Relaxed structures: TiMoAl6

One point defect at a time was put into TiMoAl6: Al vacancy (next to 8 Al, 2 Mo and 2 Ti); O interstitial. The perfect cell has 24 atoms. Its lattice was held, and the atoms relaxed.

TiMoAl6 (C2/m), relaxed in r2SCAN+rVV10:
{"group": "C2/m", "cell": {"a": 9.222, "b": 3.771, "c": 7.616, "beta": 114.28}, "sites": [["Al", "4i", 0.0035, 0.5, 0.7517], ["Al", "4i", 0.2475, 0, 0.3735], ["Al", "4i", 0.2481, 0.5, 0.1248], ["Mo", "2c", 0, 0, 0.5], ["Ti", "2a", 0, 0, 0]]}

A neutral Al vacancy (next to 8 Al, 2 Mo and 2 Ti) in TiMoAl6 (C2/m), 24-atom cell, relaxed in PBE:
23
Lattice="4.6514 -5.6969 -0.0177 -4.6514 -5.6969 0.0177 3.12 0 -7.0033" pbc="T T T"
Ti 3.112 -7.612 -6.987
Ti 3.112 -3.781 -6.987
Al 0.383 -7.598 -6.113
Al 5.016 -5.697 -6.145
Al 0.383 -3.796 -6.113
Al 2.311 -9.514 -5.245
Al 2.314 -5.697 -5.243
Al 2.311 -1.88 -5.245
Al 4.262 -7.591 -4.376
Al 4.262 -3.803 -4.376
Al -0.322 -5.697 -4.302
Mo 1.582 -7.634 -3.547
Mo -3.076 -5.697 -3.47
Mo 1.582 -3.76 -3.547
Al -1.091 -7.571 -2.592
Al 3.415 -5.697 -2.635
Al -1.091 -3.823 -2.592
Al 0.811 -9.469 -1.762
Al 0.811 -1.924 -1.762
Al 2.683 -7.573 -0.923
Al -1.896 -5.697 -0.868
Al 2.683 -3.821 -0.923
Ti 4.639 -5.697 -0.044

A neutral Al vacancy (next to 8 Al, 2 Mo and 2 Ti) in TiMoAl6 (C2/m), 24-atom cell, relaxed in r2SCAN+rVV10:
23
Lattice="4.6109 -5.6565 -0.0218 -4.6109 -5.6565 0.0218 3.0993 0 -6.9568" pbc="T T T"
Ti 3.092 -7.557 -6.942
Ti 3.092 -3.756 -6.942
Al 0.387 -7.545 -6.07
Al 4.983 -5.656 -6.101
Al 0.387 -3.768 -6.07
Al 2.293 -9.445 -5.211
Al 2.297 -5.656 -5.208
Al 2.293 -1.868 -5.211
Al 4.229 -7.539 -4.35
Al -0.319 -5.656 -4.278
Al 4.229 -3.774 -4.35
Mo 1.572 -7.579 -3.522
Mo 1.572 -3.734 -3.522
Mo -3.047 -5.656 -3.444
Al -1.084 -7.519 -2.576
Al 3.394 -5.656 -2.62
Al -1.084 -3.794 -2.576
Al 0.807 -9.402 -1.75
Al 0.807 -1.911 -1.75
Al 2.664 -7.521 -0.916
Al -1.886 -5.656 -0.86
Al 2.664 -3.792 -0.916
Ti 4.6 -5.656 -0.046

A neutral O interstitial in TiMoAl6 (C2/m), 24-atom cell, relaxed in r2SCAN:
25
Lattice="4.6179 -5.6646 -0.0217 -4.6179 -5.6646 0.0217 3.1038 0 -6.9674" pbc="T T T"
Ti 7.614 -5.682 -6.956
Al 4.953 -5.623 -6.159
Al 0.357 -7.521 -6.122
Al 0.349 -3.629 -5.978
Al 2.277 -9.383 -5.279
Al 2.25 -5.625 -5.274
Al 2.296 -1.896 -5.26
Al 4.166 -7.469 -4.397
Al -0.424 -5.653 -4.372
Al 4.209 -3.768 -4.45
Mo 6.135 -5.67 -3.646
Mo 1.533 -7.537 -3.516
Mo 1.531 -3.735 -3.54
Al -1.15 -7.565 -2.674
Al -1.135 -3.718 -2.662
Al 3.462 -5.626 -2.648
Al 0.72 -9.442 -1.868
Al 0.796 -5.625 -1.796
Al 0.809 -1.832 -1.802
Al -1.825 -5.691 -1.052
Al 2.687 -7.53 -0.947
Al 2.684 -3.734 -0.924
O -3.11 -4.61 -0.444
Ti 0.004 -3.716 -0.071
Ti -0.075 -7.447 -0.046

A neutral O interstitial in TiMoAl6 (C2/m), 24-atom cell, relaxed in PBE:
25
Lattice="4.6514 -5.6969 -0.0177 -4.6514 -5.6969 0.0177 3.12 0 -7.0033" pbc="T T T"
Ti 7.654 -5.721 -6.979
Al 0.354 -7.563 -6.155
Al 4.982 -5.658 -6.191
Al 0.346 -3.639 -6.003
Al 2.294 -9.434 -5.304
Al 2.255 -5.654 -5.302
Al 2.312 -1.91 -5.284
Al 4.236 -3.792 -4.476
Al 4.188 -7.504 -4.413
Al -0.432 -5.685 -4.397
Mo 6.177 -5.702 -3.667
Mo 1.538 -3.753 -3.557
Mo 1.541 -7.583 -3.535
Al -1.158 -7.613 -2.694
Al 3.486 -5.655 -2.657
Al -1.148 -3.739 -2.677
Al 0.724 -9.496 -1.88
Al 0.803 -5.658 -1.809
Al 0.811 -1.836 -1.814
Al -1.829 -5.728 -1.067
Al 2.704 -7.575 -0.95
Al 2.704 -3.754 -0.926
O -3.134 -4.648 -0.44
Ti 0.005 -3.736 -0.076
Ti -0.076 -7.488 -0.046

A neutral O interstitial in TiMoAl6 (C2/m), 24-atom cell, relaxed in r2SCAN+rVV10:
25
Lattice="4.6109 -5.6565 -0.0218 -4.6109 -5.6565 0.0218 3.0993 0 -6.9568" pbc="T T T"
Ti 7.604 -5.678 -6.947
Al 4.946 -5.615 -6.15
Al 0.357 -7.51 -6.113
Al 0.35 -3.622 -5.967
Al 2.275 -9.369 -5.272
Al 2.247 -5.616 -5.267
Al 2.293 -1.894 -5.251
Al 4.16 -7.457 -4.39
Al -0.423 -5.645 -4.366
Al 4.204 -3.763 -4.444
Mo 6.127 -5.659 -3.641
Mo 1.53 -7.525 -3.511
Mo 1.528 -3.731 -3.534
Al -1.148 -7.554 -2.67
Al -1.134 -3.714 -2.658
Al 3.458 -5.618 -2.643
Al 0.716 -9.426 -1.866
Al 0.795 -5.617 -1.792
Al 0.807 -1.83 -1.8
Al -1.823 -5.684 -1.05
Al 2.681 -7.521 -0.946
Al 2.681 -3.729 -0.922
O -3.107 -4.602 -0.443
Ti 0.003 -3.711 -0.07
Ti -0.073 -7.434 -0.046
